Computed properties of GePb5C5Sn (Cm)

This crystal was modelled from GeSi5C5Sn (Cm; itself made from SiC by substitution) by replacing Si by Pb.

How was it computed?
VASP relaxed the cell in PBEsol, with PBE PAW potentials (C, Ge_d, Sn_d, Pb_d), a 520 eV cutoff, Gaussian smearing of 0.1 eV. A copy was also relaxed with the machine-learned potential MACE-MPA-0.

Computing times, on virtual CPUs of a shared server
Method | k-points | One run
PBEsol (VASP) | 6×6×5 | 3.5 min on 4 CPUs
r2SCAN (VASP) | 6×6×5 | 3.7 min on 8 CPUs
MACE-MPA-0 | n/a | under 1 s on 1 CPU
One run is the wall time to compute the 12-atom cell from scratch, at fixed geometry with those k-points, plus any analysis of its bands, orbitals and charges, which differs between methods.

The formation energy's elemental references include diamond-cubic C.

Where are the atoms?
data_GePb5C5Sn
_symmetry_space_group_name_H-M 'Cm'
_symmetry_Int_Tables_number 8
_cell_length_a 6.639
_cell_length_b 11.481
_cell_length_c 6.596
_cell_angle_alpha 90
_cell_angle_beta 109.19
_cell_angle_gamma 90
loop_
_atom_site_label
_atom_site_fract_x
_atom_site_fract_y
_atom_site_fract_z
C1 0.3304 0.3412 0.0032
C2 0.333 0.1729 0.5001
C3 0.8334 0 0.488
Pb1 0.2085 0.3363 0.627
Pb2 0.201 0 0.592
Pb3 0.1922 0.1877 0.1324
Ge1 0.3414 0 0.0083
Sn1 0.7459 0 0.1364

Sn has 3 C at 2.18 to 2.20 and 1 Ge at 2.54 Å.

What does the calculation predict?
Property | Method and value
Formation energy (eV/atom) | PBEsol gives 1.236, MACE-MPA-0 gives 1.176
Volume per atom (Å³) | PBEsol gives 19.79, MACE-MPA-0 gives 20.24
Bulk modulus (GPa) | MACE-MPA-0 gives 76

It has no band gap in PBEsol.

What is known of its stability?
At 0 K, MACE-MPA-0 finds no imaginary vibration at the zone centre. In PBEsol it is unstable against its elements.